Crystal record: Sn3Si3C2Ge4 (Pmm2)

The starting structure is that of SiGe (F-43m), with 1/3 of the Ge replaced by C and 1/2 of the Si replaced by Sn in one ordered arrangement.

How was it computed?
Structure relaxed by r2SCAN in the program VASP.

Computing times, on virtual CPUs of a shared server
Method | k-points | One run
r2SCAN (VASP) | 8×8×2 | not given
r2SCAN (GPAW) | 8×8×2 | 6.5 min on 8 CPUs
One run is the wall time to compute the 12-atom cell from scratch, at fixed geometry with those k-points, plus any analysis of its bands, orbitals and charges, which differs between methods.

The density of states is a broadened average over interpolated bands, and can be 20% or more from the value at the Fermi level itself. The formation energy's elemental references include diamond-cubic C.

What does the calculation predict?
Property | r2SCAN
Formation energy (eV/atom) | 0.409
Volume per atom (Å³) | 20.04
Density of states within 0.4 eV of E_F (states/eV per atom) | 0.11

It has no band gap in r2SCAN. The machine-learned potential MACE-MPA-0 has no result, as its cell changes shape by over a third as it relaxes.

What is known of its stability?
In r2SCAN it is unstable against its elements.

Where are the atoms?
data_Sn3Si3C2Ge4
_symmetry_space_group_name_H-M 'Pmm2'
_symmetry_Int_Tables_number 25
_cell_length_a 3.794
_cell_length_b 3.877
_cell_length_c 16.349
_cell_angle_alpha 90
_cell_angle_beta 90
_cell_angle_gamma 90
loop_
_atom_site_label
_atom_site_fract_x
_atom_site_fract_y
_atom_site_fract_z
C1 0 0.5 0.4631
C2 0.5 0 0.5599
Si1 0 0 0.9942
Si2 0.5 0.5 0.5118
Si3 0 0 0.6175
Ge1 0 0.5 0.0779
Ge2 0.5 0 0.2847
Ge3 0 0.5 0.7014
Ge4 0.5 0 0.9079
Sn1 0.5 0.5 0.1848
Sn2 0 0 0.3913
Sn3 0.5 0.5 0.8055